Relaxed structures: Nb3Al

Hydrostatic pressure was applied to Nb3Al. The atoms and the lattice relaxed at each pressure.

Nb3Al (Pm-3n), relaxed in AM05 (VASP):
{"group": "Pm-3n", "cell": {"a": 5.137}, "sites": [["Al", "2a", 0, 0, 0], ["Nb", "6c", 0, 0.5, 0.25]]}

Nb3Al (Pm-3n), relaxed in MS1 (VASP):
{"group": "Pm-3n", "cell": {"a": 5.17}, "sites": [["Al", "2a", 0, 0, 0], ["Nb", "6c", 0, 0.5, 0.25]]}

Nb3Al (Pm-3n), at 1.5 GPa, relaxed in r2SCAN (our DFT code):
{"group": "Pm-3n", "cell": {"a": 5.169}, "sites": [["Al", "2a", 0, 0, 0], ["Nb", "6c", 0, 0.5, 0.25]]}

Nb3Al (Pm-3n), at 1.5 GPa, relaxed in PBEsol (our DFT code):
{"group": "Pm-3n", "cell": {"a": 5.129}, "sites": [["Al", "2a", 0, 0, 0], ["Nb", "6c", 0, 0.5, 0.25]]}

Nb3Al (Pm-3n), at 1.5 GPa, relaxed in AM05 (VASP):
{"group": "Pm-3n", "cell": {"a": 5.122}, "sites": [["Al", "2a", 0, 0, 0], ["Nb", "6c", 0, 0.5, 0.25]]}

Nb3Al (Pm-3n), at 1.5 GPa, relaxed in r2SCAN+SOC (our DFT code):
{"group": "Pm-3n", "cell": {"a": 5.169}, "sites": [["Al", "2a", 0, 0, 0], ["Nb", "6c", 0, 0.5, 0.25]]}

Nb3Al (Pm-3n), at 1.5 GPa, relaxed in MS1 (VASP):
{"group": "Pm-3n", "cell": {"a": 5.155}, "sites": [["Al", "2a", 0, 0, 0], ["Nb", "6c", 0, 0.5, 0.25]]}

Nb3Al (Pm-3n), at 1.5 GPa, relaxed in HISS (our DFT code):
{"group": "Pm-3n", "cell": {"a": 5.148}, "sites": [["Al", "2a", 0, 0, 0], ["Nb", "6c", 0, 0.5, 0.25]]}

Nb3Al (Pm-3n), at 1.5 GPa, relaxed in HSE06 (our DFT code):
{"group": "Pm-3n", "cell": {"a": 5.15}, "sites": [["Al", "2a", 0, 0, 0], ["Nb", "6c", 0, 0.5, 0.25]]}

Nb3Al (Pm-3n), at 1.5 GPa, relaxed in WC (SIESTA):
{"group": "Pm-3n", "cell": {"a": 5.147}, "sites": [["Al", "2a", 0, 0, 0], ["Nb", "6c", 0, 0.5, 0.25]]}

Nb3Al (Pm-3n), at 3 GPa, relaxed in r2SCAN (our DFT code):
{"group": "Pm-3n", "cell": {"a": 5.154}, "sites": [["Al", "2a", 0, 0, 0], ["Nb", "6c", 0, 0.5, 0.25]]}

Nb3Al (Pm-3n), at 3 GPa, relaxed in PBEsol (our DFT code):
{"group": "Pm-3n", "cell": {"a": 5.115}, "sites": [["Al", "2a", 0, 0, 0], ["Nb", "6c", 0, 0.5, 0.25]]}

Nb3Al (Pm-3n), at 3 GPa, relaxed in AM05 (VASP):
{"group": "Pm-3n", "cell": {"a": 5.108}, "sites": [["Al", "2a", 0, 0, 0], ["Nb", "6c", 0, 0.5, 0.25]]}

Nb3Al (Pm-3n), at 3 GPa, relaxed in r2SCAN+SOC (our DFT code):
{"group": "Pm-3n", "cell": {"a": 5.155}, "sites": [["Al", "2a", 0, 0, 0], ["Nb", "6c", 0, 0.5, 0.25]]}

Nb3Al (Pm-3n), at 3 GPa, relaxed in MS1 (VASP):
{"group": "Pm-3n", "cell": {"a": 5.14}, "sites": [["Al", "2a", 0, 0, 0], ["Nb", "6c", 0, 0.5, 0.25]]}

Nb3Al (Pm-3n), at 3 GPa, relaxed in HISS (our DFT code):
{"group": "Pm-3n", "cell": {"a": 5.134}, "sites": [["Al", "2a", 0, 0, 0], ["Nb", "6c", 0, 0.5, 0.25]]}

Nb3Al (Pm-3n), at 3 GPa, relaxed in HSE06 (our DFT code):
{"group": "Pm-3n", "cell": {"a": 5.136}, "sites": [["Al", "2a", 0, 0, 0], ["Nb", "6c", 0, 0.5, 0.25]]}

Nb3Al (Pm-3n), at 3 GPa, relaxed in WC (SIESTA):
{"group": "Pm-3n", "cell": {"a": 5.133}, "sites": [["Al", "2a", 0, 0, 0], ["Nb", "6c", 0, 0.5, 0.25]]}

Nb3Al (Pm-3n), at 4.5 GPa, relaxed in r2SCAN (our DFT code):
{"group": "Pm-3n", "cell": {"a": 5.14}, "sites": [["Al", "2a", 0, 0, 0], ["Nb", "6c", 0, 0.5, 0.25]]}

Nb3Al (Pm-3n), at 4.5 GPa, relaxed in PBEsol (our DFT code):
{"group": "Pm-3n", "cell": {"a": 5.101}, "sites": [["Al", "2a", 0, 0, 0], ["Nb", "6c", 0, 0.5, 0.25]]}

Nb3Al (Pm-3n), at 4.5 GPa, relaxed in AM05 (VASP):
{"group": "Pm-3n", "cell": {"a": 5.094}, "sites": [["Al", "2a", 0, 0, 0], ["Nb", "6c", 0, 0.5, 0.25]]}

Nb3Al (Pm-3n), at 4.5 GPa, relaxed in r2SCAN+SOC (our DFT code):
{"group": "Pm-3n", "cell": {"a": 5.14}, "sites": [["Al", "2a", 0, 0, 0], ["Nb", "6c", 0, 0.5, 0.25]]}

Nb3Al (Pm-3n), at 4.5 GPa, relaxed in MS1 (VASP):
{"group": "Pm-3n", "cell": {"a": 5.126}, "sites": [["Al", "2a", 0, 0, 0], ["Nb", "6c", 0, 0.5, 0.25]]}

Nb3Al (Pm-3n), at 4.5 GPa, relaxed in HISS (our DFT code):
{"group": "Pm-3n", "cell": {"a": 5.121}, "sites": [["Al", "2a", 0, 0, 0], ["Nb", "6c", 0, 0.5, 0.25]]}

Nb3Al (Pm-3n), at 4.5 GPa, relaxed in HSE06 (our DFT code):
{"group": "Pm-3n", "cell": {"a": 5.121}, "sites": [["Al", "2a", 0, 0, 0], ["Nb", "6c", 0, 0.5, 0.25]]}

Nb3Al (Pm-3n), at 4.5 GPa, relaxed in WC (SIESTA):
{"group": "Pm-3n", "cell": {"a": 5.118}, "sites": [["Al", "2a", 0, 0, 0], ["Nb", "6c", 0, 0.5, 0.25]]}
